Relaxed structures: HSbS2

One point defect at a time was put into HSbS2: S vacancy (next to 1 Sb); S vacancy (next to 1 H); Sb vacancy. The perfect cell has 32 atoms. Its lattice was held, and the atoms relaxed.

HSbS2 (P-1), relaxed in r2SCAN+D3(BJ):
{"group": "P-1", "cell": {"a": 3.898, "b": 5.934, "c": 7.543, "alpha": 95.68, "beta": 104.97, "gamma": 90.0}, "sites": [["H", "2i", 0.4156, 0.0146, 0.8313], ["S", "2i", 0.166, 0.3369, 0.3323], ["S", "2i", 0.4245, 0.2435, 0.8492], ["Sb", "2i", 0.2047, 0.7434, 0.4095]]}

HSbS2 (P-1), relaxed in rVV10:
{"group": "P-1", "cell": {"a": 3.995, "b": 5.972, "c": 7.572, "alpha": 83.47, "beta": 74.7, "gamma": 90.0}, "sites": [["H", "2i", 0.4185, 0.0188, 0.1631], ["S", "2i", 0.1646, 0.3248, 0.6709], ["S", "2i", 0.4299, 0.2488, 0.1401], ["Sb", "2i", 0.2004, 0.7373, 0.5987]]}

A neutral S vacancy (next to 1 Sb) in HSbS2 (P-1), 32-atom cell, relaxed in r2SCAN+D3(BJ) (doubtful: the result may have an error that comes from the set-up or the analysis):
31
Lattice="7.2466 -1.949 -5.1902 7.249 5.8471 0.744 0.0024 -7.7962 5.9342" pbc="T T T"
S 8.276 0.093 -3.683
Sb 9.977 1.98 -3.49
S 12.217 -0.003 -2.877
S 12.106 3.916 -2.684
S 9.625 1.822 -1.093
Sb 4.41 -1.963 -1.034
S 6.188 -0.121 -0.783
S 6.111 -3.913 -0.725
Sb 11.376 -0.094 -0.642
Sb 11.865 -3.895 -0.328
S 13.537 -1.968 -0.094
H 1.21 -1.809 0.388
H 6.085 -7.698 0.493
H 5.82 -3.986 0.591
H 6.024 -0.067 0.556
H 5.994 3.919 0.582
H 8.478 -7.871 0.926
H 8.464 0.048 0.88
H 8.341 -3.864 1.008
S 0.987 -2.044 1.698
Sb 2.745 -3.855 1.765
S 8.352 0.015 2.225
Sb 3.171 0.099 2.186
S 8.285 -3.891 2.356
S 4.883 -5.915 2.458
S 4.928 -1.848 2.489
Sb 10.421 -1.943 2.578
S 2.412 -7.737 4.148
S 2.432 -3.959 4.164
Sb 4.118 -5.899 4.757
S 6.25 -3.816 5.19

A neutral S vacancy (next to 1 Sb) in HSbS2 (P-1), 32-atom cell, relaxed in rVV10 (doubtful: the result may have an error that comes from the set-up or the analysis):
31
Lattice="7.2118 -1.9977 -5.1681 7.2592 5.9931 0.8037 0.0474 -7.9908 5.9718" pbc="T T T"
S 8.202 0.059 -3.605
Sb 9.901 2.031 -3.392
Sb 10.341 -1.91 -2.935
S 12.194 -0.02 -2.873
S 12.111 4.007 -2.683
Sb 4.44 -2.013 -1.044
S 9.598 1.873 -0.948
S 6.259 -0.129 -0.783
S 6.177 -4.006 -0.689
Sb 11.437 -0.092 -0.568
Sb 11.903 -3.995 -0.269
S 13.597 -2.001 -0.028
H 1.141 -1.883 0.428
H 6.135 -7.888 0.514
H 5.845 -4.075 0.631
H 6.085 -0.084 0.569
H 6.022 4.03 0.629
H 8.462 -8.068 1.028
H 8.456 0.086 0.964
H 8.274 -3.98 1.105
Sb 2.736 -3.94 1.84
S 0.947 -2.074 1.763
S 8.325 0.025 2.32
S 4.924 -6.064 2.426
S 8.23 -3.984 2.468
S 4.967 -1.892 2.482
Sb 10.404 -1.991 2.672
S 2.445 -7.925 4.249
S 2.464 -4.052 4.285
Sb 4.233 -6.055 4.795
S 6.361 -3.91 5.269

A neutral S vacancy (next to 1 H) in HSbS2 (P-1), 32-atom cell, relaxed in r2SCAN+D3(BJ):
31
Lattice="7.2466 -1.949 -5.1902 7.249 5.8471 0.744 0.0024 -7.7962 5.9342" pbc="T T T"
S 8.356 -0.017 -3.603
Sb 10.301 2.118 -3.335
S 12.19 -0.06 -2.651
S 12.147 3.861 -2.615
S 9.682 -1.925 -0.976
Sb 4.356 -1.734 -1.007
S 9.691 1.858 -0.966
S 6.186 -3.894 -0.74
S 6.195 -0.004 -0.743
Sb 11.51 0.226 -0.364
Sb 11.591 -3.602 -0.25
H 12.811 -2.34 -0.246
H 6.032 -3.994 0.598
H 6.05 -0.04 0.6
H 6.041 3.86 0.584
H 8.427 -7.884 0.984
H 8.508 -4.044 1.035
H 8.395 -0.259 0.993
H 8.469 3.862 1.02
S 1.099 -1.928 1.62
Sb 2.974 -3.733 1.902
Sb 2.983 0.155 1.851
S 8.318 -0.132 2.335
S 8.394 -3.979 2.38
S 4.855 -5.848 2.554
S 4.812 -2.02 2.568
Sb 10.263 -1.781 2.626
S 2.437 -7.824 4.231
S 2.292 -4.023 4.199
Sb 4.214 -5.601 4.882
S 6.16 -3.848 5.176

A neutral S vacancy (next to 1 H) in HSbS2 (P-1), 32-atom cell, relaxed in rVV10:
31
Lattice="7.2118 -1.9977 -5.1681 7.2592 5.9931 0.8037 0.0474 -7.9908 5.9718" pbc="T T T"
S 8.249 -0.012 -3.545
Sb 10.248 2.171 -3.257
S 12.2 -0.057 -2.662
S 12.164 3.957 -2.618
Sb 4.429 -1.796 -1.014
S 9.676 -1.969 -0.845
S 9.699 1.892 -0.832
S 6.272 -4 -0.721
S 6.277 0 -0.732
Sb 11.583 0.206 -0.316
Sb 11.672 -3.694 -0.202
H 12.902 -2.405 -0.23
H 6.085 -4.095 0.626
H 6.083 -0.02 0.618
H 6.095 3.982 0.605
H 8.376 -8.072 1.067
H 8.481 -4.14 1.135
H 8.296 -0.262 1.148
H 8.433 3.967 1.12
S 1.034 -1.968 1.672
Sb 2.922 0.157 1.9
Sb 2.937 -3.83 1.97
S 4.892 -5.991 2.526
S 8.351 -4.078 2.492
S 4.851 -2.08 2.542
S 8.246 -0.138 2.505
Sb 10.219 -1.824 2.747
S 2.317 -4.127 4.325
S 2.466 -8.023 4.35
Sb 4.319 -5.75 4.914
S 6.291 -3.937 5.223

A neutral Sb vacancy in HSbS2 (P-1), 32-atom cell, spin-polarized, relaxed in r2SCAN+D3(BJ) (doubtful: the result may have an error that comes from the set-up or the analysis):
31
Lattice="7.2466 -1.949 -5.1902 7.249 5.8471 0.744 0.0024 -7.7962 5.9342" pbc="T T T"
H 8.582 -0.653 -4.627
Sb 10.089 1.405 -3.372
S 8.377 -0.346 -3.33
S 11.79 4.116 -2.889
S 12.163 0.028 -2.775
Sb 3.933 -1.9 -1.263
S 6.261 -3.628 -1.029
S 9.663 1.779 -0.995
S 5.987 -0.034 -0.743
Sb 11.752 -3.921 -0.36
Sb 11.929 0.154 -0.406
S 10.142 -1.795 0.048
S 13.732 -1.588 -0.007
H 6.157 -3.467 0.31
H 6.139 3.56 0.261
H 6.234 -7.442 0.579
H 5.684 -0.054 0.576
H 8.551 -3.846 0.857
H 8.132 3.156 0.986
H 8.374 0.027 1.055
S 1.189 -1.824 1.225
Sb 3.037 -3.342 1.837
S 8.255 -3.726 2.168
S 4.646 -6.092 2.356
S 8.318 -0.001 2.402
S 4.752 -1.611 2.464
Sb 9.958 -1.913 2.601
S 2.129 -7.906 4.242
S 2.539 -3.529 4.241
Sb 4.304 -5.921 4.756
S 6.258 -4.259 4.85

A neutral Sb vacancy in HSbS2 (P-1), 32-atom cell, spin-polarized, relaxed in rVV10 (doubtful: the result may have an error that comes from the set-up or the analysis):
31
Lattice="7.2118 -1.9977 -5.1681 7.2592 5.9931 0.8037 0.0474 -7.9908 5.9718" pbc="T T T"
H 8.574 -0.695 -4.557
S 8.321 -0.396 -3.251
Sb 10.017 1.443 -3.261
S 12.169 0.043 -2.724
Sb 3.913 -1.955 -1.292
S 6.327 -3.661 -1.106
S 9.593 1.857 -0.853
S 6.026 -0.032 -0.71
Sb 11.791 -3.958 -0.276
Sb 12.005 0.169 -0.284
S 10.107 -1.892 0.07
S 13.83 -1.668 0.066
H 6.29 -3.463 0.246
H 6.099 3.632 0.374
H 6.358 -7.655 0.611
H 5.683 -0.058 0.613
H 8.489 -3.987 0.944
H 8.374 0.063 1.075
S 1.295 -1.802 1.234
H 8.005 3.236 1.239
Sb 3.048 -3.486 1.954
S 8.176 -3.847 2.262
S 4.697 -6.241 2.351
S 8.27 0.018 2.432
S 4.804 -1.689 2.458
Sb 9.913 -1.979 2.653
S 11.818 -3.771 3.062
S 2.111 -8.111 4.3
S 2.557 -3.603 4.401
Sb 4.371 -6.076 4.803
S 6.335 -4.362 4.994
